Computed properties of HfCu4Al (F-43m)

This crystal was modelled from HfCu4Zn (F-43m) by replacing Zn by Al.

Our DFT code relaxed the cell in r2SCAN, with our DFT code's soft PAW datasets, plane waves to 500 eV, Gaussian smearing of 0.1 eV. A copy was also relaxed with the hybrid HISS+SOC (our DFT code).

Computing times, on virtual CPUs of a shared AMD EPYC server
Method | k-points | One run
r2SCAN (our DFT code) | 9×9×9 | 31 s on 1 CPU
revTPSS (VASP) | 9×9×9 | not given
HISS+SOC (our DFT code) | 7×7×7 | 1.7 min on 16 CPUs
One run is the wall time to compute the 6-atom cell from scratch, at fixed geometry with those k-points, plus any analysis of its bands, orbitals and charges, which differs between methods.

The plasma energy is the unscreened one, from the bands' slopes on the Fermi surface, which was sampled on a fine grid of its own, and not on the k-mesh. It is not the plasmon's energy, which is shifted by transitions between bands. Among metals that have been measured, Drude fits to optical data mostly come within 10% of such values for simple and noble metals. They are up to about 40% lower for transition metals and their compounds, and lower still for strongly correlated ones. Spin-orbit coupling can matter with Hf: in tests on metals with 5d elements, it lowered the plasma energy by 5% typically and 17% at most. The resistivity is only the part that phonons cause in a perfect, ordered crystal, by the Boltzmann equation with harmonic phonons and no thermal expansion. In tests, half of 74 compounds measured 1.1 to 2 times r2SCAN's value, or 1.2 to 2.1 times PBEsol's, in part from their defects. A quarter measured more, carbides often several times as much, and a few about a third less than was computed. Spin-orbit coupling is left out, and can matter with Hf: in tests with Ta, W, Re, Ir and Pt, leaving it out put the resistivity 4 to 36% low. HISS+SOC tends to make a metal's bands too wide and its moments too large, so a GGA is often nearer to measurement. HISS is a doubly range-separated hybrid on PBE, with exact exchange only at middle range.

The crystal is cubic (F-43m). Its primitive cell in POSCAR format:
HfCu4Al
1.0
0 3.4408 3.4408
3.4408 0 3.4408
3.4408 3.4408 0
Cu Al Hf
4 1 1
Direct
0.3752 0.8745 0.3752
0.3752 0.3752 0.8745
0.3752 0.3752 0.3752
0.8745 0.3752 0.3752
0.75 0.75 0.75
0 0 0

Property | r2SCAN | HISS+SOC
Formation energy (eV/atom) | −0.199 | n/a
Volume per atom (Å³) | 13.58 | 13.86
Resistivity from phonons at 300 K (mean over directions), in μΩ cm | 27.4 | n/a
Drude plasma energy (mean over directions), in eV | 4.02 | n/a

It has no band gap in r2SCAN. It has none in HISS+SOC either.

At 0 K, r2SCAN finds no imaginary vibration in a supercell of 162 atoms.